Relaxed structures: FeRh

The outermost plane of Fe on both faces of a (110) film of FeRh was replaced by Al or Mn. The film has 10 atoms in its cell. They relaxed, at the in-plane lattice that an earlier step gave it.

A (110) film of FeRh, about 10 Å thick, spin-polarized, relaxed in PBEsol (VASP):
10
Lattice="2.9634 0 0 0 4.1909 0 0 0 21.3818" pbc="T T F"
Fe 0 2.095 6.448
Rh 1.482 0 6.598
Fe 0 0 8.583
Rh 1.482 2.095 8.584
Rh 1.482 0 10.691
Fe 0 2.095 10.691
Fe 0 0 12.799
Rh 1.482 2.095 12.798
Rh 1.482 0 14.784
Fe 0 2.095 14.934

A (110) film of FeRh, about 10 Å thick, with Al for the outermost Fe, spin-polarized, relaxed in PBEsol (VASP):
10
Lattice="2.9634 0 0 0 4.1909 0 0 0 21.4856" pbc="T T F"
Al 0 2.095 6.5
Rh 1.482 0 6.622
Fe 0 0 8.631
Rh 1.482 2.095 8.67
Rh 1.482 0 10.743
Fe 0 2.095 10.743
Rh 1.482 2.095 12.816
Fe 0 0 12.854
Rh 1.482 0 14.863
Al 0 2.095 14.986

A (110) film of FeRh, about 10 Å thick, with Mn for the outermost Fe, spin-polarized, relaxed in PBEsol (VASP):
10
Lattice="2.9634 0 0 0 4.1909 0 0 0 21.4856" pbc="T T F"
Mn 0 2.095 6.425
Rh 1.482 0 6.646
Fe 0 0 8.635
Rh 1.482 2.095 8.657
Rh 1.482 0 10.743
Fe 0 2.095 10.743
Rh 1.482 2.095 12.828
Fe 0 0 12.851
Rh 1.482 0 14.84
Mn 0 2.095 15.061
